Relaxed structures: Sr2NI

In Sr2NI, one N atom in 7 was replaced by C, O or S. All runs used one cell of 28 atoms, in which the atoms and the lattice relaxed.

C substituting for N in Sr2NI (R-3m), 1 in 7, spin-polarized, relaxed in PBEsol (VASP):
{"group": "R-3", "cell": {"a": 10.569, "c": 23.035}, "sites": [["C", "3a", 0, 0, 0], ["I", "3b", 0, 0, 0.5], ["I", "18f", 0.0491, 0.2372, 0.1657], ["N", "18f", 0.0442, 0.2343, 0.6665], ["Sr", "6c", 0, 0, 0.2766], ["Sr", "18f", 0.0471, 0.2375, 0.3906], ["Sr", "18f", 0.05, 0.247, 0.9431]]}

O substituting for N in Sr2NI (R-3m), 1 in 7, spin-polarized, relaxed in PBEsol (VASP):
{"group": "R-3", "cell": {"a": 10.465, "c": 22.94}, "sites": [["I", "3a", 0, 0, 0], ["I", "18f", 0.0472, 0.8099, 0.6662], ["N", "18f", 0.0513, 0.8089, 0.1668], ["O", "3b", 0, 0, 0.5], ["Sr", "6c", 0, 0, 0.2238], ["Sr", "18f", 0.048, 0.8093, 0.8911], ["Sr", "18f", 0.048, 0.8067, 0.4423]]}

S substituting for N in Sr2NI (R-3m), 1 in 7, spin-polarized, relaxed in PBEsol (VASP):
{"group": "R-3", "cell": {"a": 10.634, "c": 22.963}, "sites": [["I", "3b", 0, 0, 0.5], ["I", "18f", 0.0522, 0.2359, 0.1644], ["N", "18f", 0.045, 0.2357, 0.6667], ["S", "3a", 0, 0, 0], ["Sr", "6c", 0, 0, 0.2769], ["Sr", "18f", 0.0457, 0.2371, 0.3914], ["Sr", "18f", 0.054, 0.2624, 0.94]]}
